Crystal record: In3GaPSb3 (Pmm2)

In3GaPSb3 was modelled from In3GaAsSb3 (Pmm2; itself made from InSb by substitution) by replacing As by P.

PBEsol: plane-wave DFT (our DFT code), gave the structure
PET-OMAD-S: machine-learned potential, relaxed for itself

Computing times, on virtual CPUs of a shared Intel Xeon (Granite Rapids) server
Method | k-points | One run
PBEsol (our DFT code) | 8×8×3 | 3.3 min on 1 CPU
r2SCAN+rVV10 (VASP) | 8×8×3 | not given
PET-OMAD-S | n/a | under 1 s on 1 CPU
One run is the wall time to compute the 8-atom cell from scratch, at fixed geometry with those k-points, plus any analysis of its bands, orbitals and charges, which differs between methods.

The formation energy's elemental references include orthorhombic P.

The crystal is orthorhombic (Pmm2). Its primitive cell in extended XYZ format, in Å:
8
Lattice="4.4201 0 0 0 4.4186 0 0 0 12.5432" pbc="T T T"
Ga 0 0 6.19
P 0 2.209 1.619
In 0 0 0.238
In 2.21 2.209 9.389
In 2.21 2.209 2.998
Sb 0 2.209 7.68
Sb 2.21 0 4.707
Sb 2.21 0 11.081

Ga has 4 Sb at 2.66 Å.

Property | PBEsol | PET-OMAD-S
Formation energy (eV/atom) | −0.088 | −0.091
Volume per atom (Å³) | 30.62 | 30.58
Bulk modulus (GPa) | 50 | 47
Shear modulus (GPa) | 25 | 22
Highest TO phonon at Γ (cm⁻¹) | 279 | 279

It has no band gap in PBEsol.

At 0 K, PBEsol finds no imaginary vibration at the zone centre.